Relaxed structures: GeSi5

The amount of Sb in GeSi5 was varied, by putting it in place of one Ge atom (site 1 of 2) in cells of 36 and 24 atoms. In each cell the atoms and the lattice relaxed.

GeSi5 (Cm), relaxed in r2SCAN (VASP):
{"group": "Cm", "cell": {"a": 10.785, "b": 3.854, "c": 12.717, "beta": 90.62}, "sites": [["Ge", "2a", 0.0322, 0, 0.5917], ["Ge", "2a", 0.2404, 0, 0.9447], ["Si", "2a", 0.0234, 0, 0.911], ["Si", "2a", 0.0709, 0.5, 0.1574], ["Si", "2a", 0.0712, 0.5, 0.3424], ["Si", "2a", 0.2472, 0, 0.5522], ["Si", "2a", 0.2568, 0.5, 0.058], ["Si", "2a", 0.2591, 0.5, 0.4434], ["Si", "2a", 0.4279, 0, 0.8425], ["Si", "2a", 0.4291, 0, 0.6581], ["Si", "2a", 0.4703, 0.5, 0.0918], ["Si", "2a", 0.4715, 0.5, 0.4069]]}

GeSi5 (Cm), relaxed in PBEsol (GPAW):
{"group": "Cm", "cell": {"a": 10.794, "b": 3.858, "c": 12.719, "beta": 90.67}, "sites": [["Ge", "2a", 0.0325, 0, 0.5914], ["Ge", "2a", 0.2406, 0, 0.9449], ["Si", "2a", 0.0229, 0, 0.9113], ["Si", "2a", 0.071, 0.5, 0.1573], ["Si", "2a", 0.0711, 0.5, 0.3425], ["Si", "2a", 0.2479, 0, 0.5517], ["Si", "2a", 0.2566, 0.5, 0.0584], ["Si", "2a", 0.2589, 0.5, 0.4431], ["Si", "2a", 0.4278, 0, 0.8426], ["Si", "2a", 0.4292, 0, 0.6581], ["Si", "2a", 0.4701, 0.5, 0.0922], ["Si", "2a", 0.4713, 0.5, 0.4064]]}

Sb substituting for Ge (site 1 of 2) in GeSi5 (Cm), 16.7% Sb, relaxed in r2SCAN (VASP):
36
Lattice="5.3946 -5.8713 -0.0398 5.3946 5.8713 -0.0398 -0.0951 0 12.664" pbc="T T T"
Ge 2.79 -1.946 0.664
Sb 8.189 0 0.695
Ge 2.79 1.946 0.664
Si 10.715 0 1.047
Si 5.126 -1.984 1.08
Si 5.126 1.984 1.08
Si 6.183 -3.883 1.976
Si 5.96 0 2.022
Si 6.183 3.883 1.976
Si 6.113 -3.91 4.321
Si 6.113 3.91 4.321
Si 6.08 0 4.354
Ge 4.991 -1.967 5.145
Ge 10.396 0 5.083
Ge 4.991 1.967 5.145
Si 8.074 0 5.629
Si 2.674 -1.959 5.682
Si 2.674 1.959 5.682
Si 7.944 -1.954 6.983
Si 2.552 0 7.023
Si 7.944 1.954 6.983
Si 5.652 -1.957 7.485
Si 0.258 0 7.511
Si 5.652 1.957 7.485
Si 4.585 -3.917 8.264
Si 4.582 0 8.269
Si 4.585 3.917 8.264
Si 4.574 -3.913 10.617
Si 4.563 0 10.622
Si 4.574 3.913 10.617
Si 5.609 -1.954 11.443
Si 5.609 1.954 11.443
Si 0.246 0 11.463
Si 7.922 -2.055 11.791
Si 7.922 2.055 11.791
Si 2.552 0 11.902

Sb substituting for Ge (site 1 of 2) in GeSi5 (Cm), 16.7% Sb, relaxed in PBEsol (GPAW):
36
Lattice="5.3939 -5.8777 -0.0402 5.3939 5.8777 -0.0402 -0.0961 0 12.6575" pbc="T T T"
Ge 2.785 -1.947 0.666
Sb 8.186 0 0.68
Ge 2.785 1.947 0.666
Si 10.713 0 1.038
Si 5.131 -1.986 1.074
Si 5.131 1.986 1.074
Si 6.176 -3.888 1.976
Si 5.968 0 2.014
Si 6.176 3.888 1.976
Si 6.11 -3.915 4.321
Si 6.11 3.915 4.321
Si 6.083 0 4.351
Ge 4.987 -1.968 5.142
Ge 10.391 0 5.083
Ge 4.987 1.968 5.142
Si 8.067 0 5.634
Si 2.666 -1.961 5.686
Si 2.666 1.961 5.686
Si 7.944 -1.956 6.982
Si 2.552 0 7.023
Si 7.944 1.956 6.982
Si 5.652 -1.959 7.486
Si 0.259 0 7.516
Si 5.652 1.959 7.486
Si 4.585 -3.921 8.257
Si 4.582 0 8.262
Si 4.585 3.921 8.257
Si 4.575 -3.917 10.611
Si 4.561 0 10.615
Si 4.575 3.917 10.611
Si 5.608 -1.954 11.43
Si 0.246 0 11.447
Si 5.608 1.954 11.43
Si 7.924 -2.056 11.783
Si 7.924 2.056 11.783
Si 2.553 0 11.893

Sb substituting for Ge (site 1 of 2) in GeSi5 (Cm), 25% Sb, relaxed in r2SCAN (VASP):
24
Lattice="-5.3941 1.9732 0.0483 -0.0007 7.8909 0.0004 0.1154 -3.9462 -12.6419" pbc="T T T"
Sb -2.495 0.001 -11.91
Ge -2.481 3.939 -11.912
Si 0.019 0.027 -11.518
Si -0.139 3.917 -11.525
Si -4.496 3.978 -10.577
Si -4.682 -0.026 -10.524
Si -4.608 0 -8.194
Si -4.574 3.949 -8.234
Ge -0.3 0.014 -7.478
Ge -0.296 3.933 -7.466
Si -2.617 0.005 -6.92
Si -2.613 3.942 -6.919
Si -2.741 1.974 -5.583
Si -2.737 5.917 -5.592
Si -5.034 1.976 -5.086
Si -5.029 5.914 -5.077
Si -0.698 1.97 -4.351
Si -0.697 5.919 -4.361
Si -0.707 1.954 -2.003
Si -0.733 5.934 -2.011
Si -5.093 5.927 -1.161
Si -5.072 1.963 -1.134
Si -2.753 1.848 -0.786
Si -2.779 6.039 -0.798

Sb substituting for Ge (site 1 of 2) in GeSi5 (Cm), 25% Sb, relaxed in PBEsol (GPAW):
24
Lattice="-5.389 1.9774 0.0466 -0.0011 7.9067 0.0001 0.1117 -3.9536 -12.6228" pbc="T T T"
Sb -2.499 0.003 -11.91
Ge -2.485 3.947 -11.885
Si 0.016 0.028 -11.51
Si -0.133 3.926 -11.511
Si -4.504 3.986 -10.557
Si -4.676 -0.024 -10.516
Si -4.603 0.001 -8.181
Si -4.576 3.958 -8.215
Ge -0.305 0.013 -7.467
Ge -0.301 3.943 -7.455
Si -2.623 0.005 -6.901
Si -2.62 3.952 -6.9
Si -2.739 1.978 -5.574
Si -2.737 5.93 -5.582
Si -5.031 1.979 -5.073
Si -5.026 5.927 -5.062
Si -0.697 5.931 -4.359
Si -0.698 1.973 -4.349
Si -0.702 1.956 -2.001
Si -0.73 5.946 -2.009
Si -5.089 5.938 -1.174
Si -5.064 1.966 -1.142
Si -2.745 1.85 -0.783
Si -2.774 6.054 -0.798
